Crystal record: In2Al4N3As3 (P3m1)

This crystal was built from In2Al4N3P3 (P3m1; itself made from AlN by substitution) by replacing P by As.

r2SCAN: meta-GGA DFT (our DFT code), gave the structure
PBEsol: plane-wave DFT (our DFT code), relaxed for itself

Computing times, on virtual CPUs of a shared AMD EPYC server
Method | k-points | One run
r2SCAN (our DFT code) | 10×10×2 | 87 s on 1 CPU
PBEsol (our DFT code) | 10×10×2 | 38 s on 1 CPU
r2SCAN+SOC (our DFT code) | 10×10×2 | 1.9 min on 2 CPUs
r2SCAN-L (VASP) | 10×10×2 | not given
HISS (our DFT code) | 10×10×2 | 78 s on 6 CPUs
HSE06 (VASP) | 10×10×2 | not given
One run is the wall time to compute the 12-atom cell from scratch, at fixed geometry with those k-points, plus any analysis of its bands, orbitals and charges, which differs between methods. HSE06 (VASP) takes its exact exchange from every second k-point along each axis.

A machine-learned potential finds that this structure, once disturbed, distorts and gains at least 28 meV per atom. The hardness isn't simulated, but is estimated as 0.151 times the shear modulus, by Teter's empirical rule. In tests on known covalent crystals, that was typically within 20% of the measured hardness, and at times 50% off. It leaves out the hardening of real samples by alloying, dopants and other defects.

Property | Method and value
Formation energy (eV/atom) | r2SCAN gives −0.417, PBEsol gives −0.281
Volume per atom (Å³) | r2SCAN gives 17.95, PBEsol gives 17.87
Bulk modulus (GPa) | PBEsol gives 95
Vickers hardness estimate (GPa) | PBEsol gives 5.5

It has no band gap in r2SCAN, and the states at the Fermi level are mainly As p. It has none in HISS or HSE06 either.

At 0 K, r2SCAN finds no imaginary vibration at the zone centre.

The crystal is trigonal (P3m1). Its primitive cell in POSCAR format:
In2Al4N3As3
1.0
3.7007 0 0
-1.8504 3.2049 0
0 0 18.1627
N Al As In
3 4 3 2
Direct
0.6667 0.3333 0.3011
0.6667 0.3333 0.6196
0.3333 0.6667 0.7733
0.6667 0.3333 0.1978
0.3333 0.6667 0.326
0.6667 0.3333 0.5163
0.3333 0.6667 0.0076
0.3333 0.6667 0.1419
0.3333 0.6667 0.4601
0.6667 0.3333 0.9537
0.3333 0.6667 0.6543
0.6667 0.3333 0.8084